Relaxed structures: Bi3Sb

Films of Bi3Sb with (010) faces were cut to different thicknesses. Each has the bulk's composition, and bare surfaces. Indices refer to the conventional cell of the ordered crystal (Cm). On the hexagonal axes of the simpler crystal in which Sb and Bi aren't told apart, (010) is of the type {11-20}. The in-plane lattice was held at the bulk's, and all atoms relaxed.

The (010) surface of Bi3Sb (Cm), 4.5 Å film, relaxed in PBE (GPAW):
8
Lattice="7.848 -0.0039 0 -2.5746 8.0048 0 0 0 15.2663" pbc="T T F"
Bi 6.447 1.071 6.27
Sb 1.237 5.095 6.361
Bi 4.005 2.912 7.032
Bi -1.143 6.924 7.046
Bi 0.144 2.922 8.22
Bi 2.718 6.914 8.235
Sb 2.525 1.093 8.905
Bi 5.16 5.073 8.996

The (010) surface of Bi3Sb (Cm), 6.8 Å film, relaxed in PBE (GPAW):
12
Lattice="7.848 -0.0039 0 -2.5746 8.0048 0 0 0 17.5327" pbc="T T F"
Bi 4.095 2.641 6.468
Sb 1.119 5.314 6.458
Bi 6.536 1.146 7.171
Bi -1.175 6.86 7.164
Sb 2.635 1.419 8.766
Bi 0.377 3.438 8.766
Bi 4.914 4.605 8.766
Bi 2.564 6.623 8.766
Bi 6.536 1.146 10.362
Bi -1.175 6.86 10.369
Bi 4.095 2.641 11.065
Sb 1.119 5.314 11.075

The (010) surface of Bi3Sb (Cm), 9.1 Å film, relaxed in PBE (GPAW):
16
Lattice="7.848 -0.0039 0 -2.5746 8.0048 0 0 0 19.799" pbc="T T F"
Bi 6.416 1.074 6.25
Sb 1.203 5.116 6.333
Bi 4.042 2.878 6.95
Bi -1.101 6.917 6.958
Bi 0.142 2.917 8.203
Bi 2.712 6.895 8.23
Sb 2.517 1.112 8.834
Bi 5.163 5.094 8.899
Bi 6.45 1.092 10.9
Sb 1.229 5.114 10.965
Bi 3.999 2.893 11.569
Bi -1.145 6.92 11.596
Bi 0.187 2.915 12.841
Bi 2.755 6.88 12.849
Sb 2.49 1.114 13.466
Bi 5.129 5.076 13.549
